Relaxed structures: FeS2

In FeS2, every Fe atom was replaced by Ru or Os. Each began in the structure of FeS2, and the atoms and the lattice relaxed within its symmetry.

FeS2 (Pa-3), relaxed in WC (SIESTA):
{"group": "Pa-3", "cell": {"a": 5.351}, "sites": [["Fe", "4a", 0, 0, 0], ["S", "8c", 0.1194, 0.6194, 0.8806]]}

OsS2 (Pa-3), relaxed in PBEsol (VASP):
{"group": "Pa-3", "cell": {"a": 5.608}, "sites": [["Os", "4a", 0, 0, 0], ["S", "8c", 0.1157, 0.6157, 0.8843]]}

OsS2 (Pa-3), relaxed in WC (SIESTA):
{"group": "Pa-3", "cell": {"a": 5.626}, "sites": [["Os", "4a", 0, 0, 0], ["S", "8c", 0.1168, 0.6168, 0.8832]]}

OsS2 (Pa-3), held on the lattice of FeS2, relaxed in PBEsol (VASP):
{"group": "Pa-3", "cell": {"a": 5.328}, "sites": [["Os", "4a", 0, 0, 0], ["S", "8c", 0.1132, 0.6132, 0.8868]]}

OsS2 (Pa-3), held on the lattice of FeS2, relaxed in PBE (GPAW):
{"group": "Pa-3", "cell": {"a": 5.418}, "sites": [["Os", "4a", 0, 0, 0], ["S", "8c", 0.1142, 0.6142, 0.8858]]}
